Relaxed structures: Cu2ZnGeS4

In Cu2ZnGeS4, one Ge atom in 5 was replaced by Cr, As or Nb. All runs used one cell of 40 atoms, in which the atoms and the lattice relaxed.

Cr substituting for Ge in Cu2ZnGeS4 (I-42m), 1 in 5, spin-polarized, relaxed in HSE06:
{"group": "I-4", "cell": {"a": 11.873, "c": 10.69}, "sites": [["Cr", "2b", 0, 0, 0.5], ["Cu", "2c", 0, 0.5, 0.25], ["Cu", "2d", 0, 0.5, 0.75], ["Cu", "8g", 0.0976, 0.7994, 0.7487], ["Cu", "8g", 0.102, 0.8011, 0.2507], ["Ge", "8g", 0.1001, 0.2996, 0.0007], ["S", "8g", 0.0436, 0.6521, 0.8754], ["S", "8g", 0.048, 0.1432, 0.6232], ["S", "8g", 0.0519, 0.1558, 0.1258], ["S", "8g", 0.0562, 0.6482, 0.3751], ["S", "8g", 0.2441, 0.2525, 0.8755], ["Zn", "2a", 0, 0, 0], ["Zn", "8g", 0.0996, 0.2995, 0.5014]]}

Cr substituting for Ge in Cu2ZnGeS4 (I-42m), 1 in 5, spin-polarized, relaxed in PBEsol:
{"group": "I-4", "cell": {"a": 11.743, "c": 10.478}, "sites": [["Cr", "2b", 0, 0, 0.5], ["Cu", "2c", 0, 0.5, 0.25], ["Cu", "2d", 0, 0.5, 0.75], ["Cu", "8g", 0.0971, 0.8, 0.7481], ["Cu", "8g", 0.1023, 0.801, 0.2509], ["Ge", "8g", 0.0998, 0.2996, 0.0008], ["S", "8g", 0.0463, 0.6515, 0.871], ["S", "8g", 0.0484, 0.1431, 0.6251], ["S", "8g", 0.0509, 0.1532, 0.1303], ["S", "8g", 0.0534, 0.6492, 0.3714], ["S", "8g", 0.2466, 0.252, 0.8715], ["Zn", "2a", 0, 0, 0], ["Zn", "8g", 0.0996, 0.2987, 0.5023]]}

Cr substituting for Ge in Cu2ZnGeS4 (I-42m), 1 in 5, spin-polarized, relaxed in r2SCAN:
{"group": "I-4", "cell": {"a": 11.813, "c": 10.584}, "sites": [["Cr", "2b", 0, 0, 0.5], ["Cu", "2c", 0, 0.5, 0.25], ["Cu", "2d", 0, 0.5, 0.75], ["Cu", "8g", 0.0971, 0.7994, 0.7485], ["Cu", "8g", 0.1024, 0.8011, 0.2507], ["Ge", "8g", 0.1001, 0.2996, 0.0008], ["S", "8g", 0.0448, 0.6516, 0.8733], ["S", "8g", 0.0487, 0.1446, 0.6255], ["S", "8g", 0.0515, 0.1543, 0.1283], ["S", "8g", 0.0547, 0.6487, 0.3729], ["S", "8g", 0.2458, 0.2522, 0.8735], ["Zn", "2a", 0, 0, 0], ["Zn", "8g", 0.0993, 0.299, 0.5022]]}

Cr substituting for Ge in Cu2ZnGeS4 (I-42m), 1 in 5, spin-polarized, relaxed in r2SCAN+rVV10:
{"group": "I-4", "cell": {"a": 11.767, "c": 10.538}, "sites": [["Cr", "2b", 0, 0, 0.5], ["Cu", "2c", 0, 0.5, 0.25], ["Cu", "2d", 0, 0.5, 0.75], ["Cu", "8g", 0.0972, 0.7994, 0.7486], ["Cu", "8g", 0.1024, 0.801, 0.2505], ["Ge", "8g", 0.1002, 0.2996, 0.0008], ["S", "8g", 0.045, 0.6515, 0.8731], ["S", "8g", 0.0487, 0.1446, 0.6257], ["S", "8g", 0.0514, 0.1542, 0.1285], ["S", "8g", 0.0545, 0.6488, 0.3727], ["S", "8g", 0.246, 0.2522, 0.8733], ["Zn", "2a", 0, 0, 0], ["Zn", "8g", 0.0993, 0.299, 0.5022]]}

As substituting for Ge in Cu2ZnGeS4 (I-42m), 1 in 5, spin-polarized, relaxed in HSE06:
{"group": "I-4", "cell": {"a": 11.9, "c": 10.758}, "sites": [["As", "2b", 0, 0, 0.5], ["Cu", "2c", 0, 0.5, 0.25], ["Cu", "2d", 0, 0.5, 0.75], ["Cu", "8g", 0.1, 0.799, 0.7514], ["Cu", "8g", 0.1009, 0.799, 0.2481], ["Ge", "8g", 0.1012, 0.2999, 0.0003], ["S", "8g", 0.0422, 0.6516, 0.8761], ["S", "8g", 0.0503, 0.1501, 0.6311], ["S", "8g", 0.0523, 0.1563, 0.1243], ["S", "8g", 0.0562, 0.6481, 0.3751], ["S", "8g", 0.2456, 0.2527, 0.8767], ["Zn", "2a", 0, 0, 0], ["Zn", "8g", 0.0993, 0.3017, 0.5011]]}

As substituting for Ge in Cu2ZnGeS4 (I-42m), 1 in 5, spin-polarized, relaxed in PBEsol:
{"group": "I-4", "cell": {"a": 11.784, "c": 10.556}, "sites": [["As", "2b", 0, 0, 0.5], ["Cu", "2c", 0, 0.5, 0.25], ["Cu", "2d", 0, 0.5, 0.75], ["Cu", "8g", 0.1, 0.799, 0.7516], ["Cu", "8g", 0.101, 0.7988, 0.248], ["Ge", "8g", 0.1011, 0.3, 0.0001], ["S", "8g", 0.0452, 0.6505, 0.8722], ["S", "8g", 0.0512, 0.1526, 0.6359], ["S", "8g", 0.0513, 0.1538, 0.1283], ["S", "8g", 0.0537, 0.6488, 0.3709], ["S", "8g", 0.248, 0.7484, 0.6274], ["Zn", "2a", 0, 0, 0], ["Zn", "8g", 0.0989, 0.3009, 0.5012]]}

As substituting for Ge in Cu2ZnGeS4 (I-42m), 1 in 5, spin-polarized, relaxed in r2SCAN:
{"group": "I-4", "cell": {"a": 11.839, "c": 10.663}, "sites": [["As", "2b", 0, 0, 0.5], ["Cu", "2c", 0, 0.5, 0.25], ["Cu", "2d", 0, 0.5, 0.75], ["Cu", "8g", 0.0996, 0.7987, 0.7518], ["Cu", "8g", 0.1014, 0.7989, 0.2478], ["Ge", "8g", 0.1013, 0.3001, 0.0003], ["S", "8g", 0.0437, 0.6508, 0.8743], ["S", "8g", 0.0511, 0.1522, 0.635], ["S", "8g", 0.0518, 0.155, 0.1264], ["S", "8g", 0.0548, 0.6486, 0.3727], ["S", "8g", 0.2474, 0.7474, 0.6253], ["Zn", "2a", 0, 0, 0], ["Zn", "8g", 0.0988, 0.301, 0.5015]]}

As substituting for Ge in Cu2ZnGeS4 (I-42m), 1 in 5, spin-polarized, relaxed in r2SCAN+rVV10:
{"group": "I-4", "cell": {"a": 11.792, "c": 10.616}, "sites": [["As", "2b", 0, 0, 0.5], ["Cu", "2c", 0, 0.5, 0.25], ["Cu", "2d", 0, 0.5, 0.75], ["Cu", "8g", 0.0998, 0.7988, 0.7519], ["Cu", "8g", 0.1012, 0.7987, 0.2477], ["Ge", "8g", 0.1013, 0.3, 0.0003], ["S", "8g", 0.044, 0.6507, 0.874], ["S", "8g", 0.0511, 0.1523, 0.6351], ["S", "8g", 0.0517, 0.1548, 0.1267], ["S", "8g", 0.0546, 0.6486, 0.3724], ["S", "8g", 0.2475, 0.7477, 0.6256], ["Zn", "2a", 0, 0, 0], ["Zn", "8g", 0.0988, 0.3009, 0.5014]]}

Nb substituting for Ge in Cu2ZnGeS4 (I-42m), 1 in 5, spin-polarized, relaxed in HSE06:
{"group": "I-4", "cell": {"a": 11.943, "c": 10.696}, "sites": [["Cu", "2c", 0, 0.5, 0.25], ["Cu", "2d", 0, 0.5, 0.75], ["Cu", "8g", 0.0997, 0.7988, 0.7505], ["Cu", "8g", 0.1008, 0.7998, 0.2488], ["Ge", "8g", 0.102, 0.299, 0.0008], ["Nb", "2b", 0, 0, 0.5], ["S", "8g", 0.0404, 0.6523, 0.8757], ["S", "8g", 0.0509, 0.1524, 0.626], ["S", "8g", 0.0525, 0.1555, 0.1253], ["S", "8g", 0.057, 0.648, 0.3744], ["S", "8g", 0.2455, 0.252, 0.8761], ["Zn", "2a", 0, 0, 0], ["Zn", "8g", 0.1, 0.3052, 0.5009]]}

Nb substituting for Ge in Cu2ZnGeS4 (I-42m), 1 in 5, spin-polarized, relaxed in PBEsol:
{"group": "I-4", "cell": {"a": 11.82, "c": 10.481}, "sites": [["Cu", "2c", 0, 0.5, 0.25], ["Cu", "2d", 0, 0.5, 0.75], ["Cu", "8g", 0.0994, 0.7996, 0.7501], ["Cu", "8g", 0.1008, 0.7991, 0.2492], ["Ge", "8g", 0.1018, 0.2988, 0.0004], ["Nb", "2b", 0, 0, 0.5], ["S", "8g", 0.0433, 0.6519, 0.8709], ["S", "8g", 0.0512, 0.153, 0.1295], ["S", "8g", 0.0514, 0.1525, 0.6295], ["S", "8g", 0.0541, 0.6486, 0.371], ["S", "8g", 0.2484, 0.2513, 0.8717], ["Zn", "2a", 0, 0, 0], ["Zn", "8g", 0.1001, 0.3049, 0.5013]]}

Nb substituting for Ge in Cu2ZnGeS4 (I-42m), 1 in 5, spin-polarized, relaxed in r2SCAN:
{"group": "I-4", "cell": {"a": 11.882, "c": 10.586}, "sites": [["Cu", "2c", 0, 0.5, 0.25], ["Cu", "2d", 0, 0.5, 0.75], ["Cu", "8g", 0.0994, 0.7991, 0.7501], ["Cu", "8g", 0.1008, 0.7996, 0.2492], ["Ge", "8g", 0.102, 0.2989, 0.0007], ["Nb", "2b", 0, 0, 0.5], ["S", "8g", 0.0418, 0.652, 0.8732], ["S", "8g", 0.0514, 0.1534, 0.6284], ["S", "8g", 0.0518, 0.1541, 0.1277], ["S", "8g", 0.0554, 0.6483, 0.3724], ["S", "8g", 0.2471, 0.2515, 0.8737], ["Zn", "2a", 0, 0, 0], ["Zn", "8g", 0.1001, 0.3053, 0.5011]]}

Nb substituting for Ge in Cu2ZnGeS4 (I-42m), 1 in 5, spin-polarized, relaxed in r2SCAN+rVV10:
{"group": "I-4", "cell": {"a": 11.837, "c": 10.535}, "sites": [["Cu", "2c", 0, 0.5, 0.25], ["Cu", "2d", 0, 0.5, 0.75], ["Cu", "8g", 0.0995, 0.7991, 0.75], ["Cu", "8g", 0.1007, 0.7997, 0.2492], ["Ge", "8g", 0.1022, 0.2988, 0.0007], ["Nb", "2b", 0, 0, 0.5], ["S", "8g", 0.0417, 0.652, 0.873], ["S", "8g", 0.0516, 0.1539, 0.6287], ["S", "8g", 0.0518, 0.1538, 0.128], ["S", "8g", 0.0553, 0.6484, 0.3721], ["S", "8g", 0.2475, 0.2514, 0.8734], ["Zn", "2a", 0, 0, 0], ["Zn", "8g", 0.1, 0.3055, 0.5011]]}
